Crystal record: Ti2Pd2NiCuZn2 (P-4m2)

This crystal was derived from Ti2Pt2NiCuZn2 (P-4m2) by replacing Pt by Pd.

Structure relaxed by r2SCAN in our DFT code. Relaxed separately: the hybrid HSE06 (our DFT code), PBEsol (our DFT code) and the hybrid HSEsol+SOC (our DFT code).

Computing times, on virtual CPUs of a shared AMD EPYC server
Method | k-points | One run
r2SCAN (our DFT code) | 9×9×6 | 68 s on 1 CPU
r2SCAN (VASP) | 9×9×6 | not given
PBEsol (our DFT code) | 9×9×6 | 56 s on 1 CPU
r2SCAN (our DFT code, second run) | 9×9×6 | 52 s on 1 CPU
HSE06 (our DFT code) | 7×7×5 | 78 s on 4 CPUs
HSEsol+SOC (our DFT code) | 7×7×5 | 3.1 min on 16 CPUs
One run is the wall time to compute the 8-atom cell from scratch, at fixed geometry with those k-points, plus any analysis of its bands, orbitals and charges, which differs between methods.

A machine-learned potential finds that this structure, once disturbed, distorts and gains at least 17 meV per atom. The properties listed below are for a state with no moment on Ni. HSE06 tends to make a metal's bands too wide and its moments too large, so a GGA is often nearer to measurement. HSEsol+SOC tends to make a metal's bands too wide and its moments too large, so a GGA is often nearer to measurement. HSEsol is HSE06's screened hybrid on PBEsol in place of PBE. The density of states is a broadened average over interpolated bands, and can be 20% or more from the value at the Fermi level itself.

The crystal is tetragonal (P-4m2). Its primitive cell in POSCAR format:
Ti2Pd2NiCuZn2
1.0
4.2702 0 0
0 4.2702 0
0 0 6.0533
Ti Ni Cu Zn Pd
2 1 1 2 2
Direct
0 0.5 0.242
0.5 0 0.758
0 0 0
0.5 0.5 0.5
0 0.5 0.7492
0.5 0 0.2508
0.5 0.5 0
0 0 0.5

Property | r2SCAN | HSE06 | PBEsol | HSEsol+SOC
Formation energy (eV/atom) | −0.422 | −0.447 | −0.422 | n/a
Volume per atom (Å³) | 13.80 | 13.95 | 13.58 | 13.51
Bulk modulus (GPa) | n/a | n/a | 167 | n/a
Density of states at E_F (states/eV per atom) | 0.73 | 0.58 | 0.77 | 0.56
Shear modulus (GPa) | n/a | n/a | 39 | n/a
Debye temperature from elasticity (K) | n/a | n/a | 302 | n/a

It has no band gap in r2SCAN. It has none in HSE06 or HSEsol+SOC either. The machine-learned potential PET-OMat-S disagrees on the shear modulus, giving 21 GPa.

At 0 K, PBEsol finds no imaginary vibration at the zone centre, though the machine-learned potential PET-OMat-S finds it unstable, with imaginary vibration in a supercell of 64 atoms (down to 36i cm⁻¹).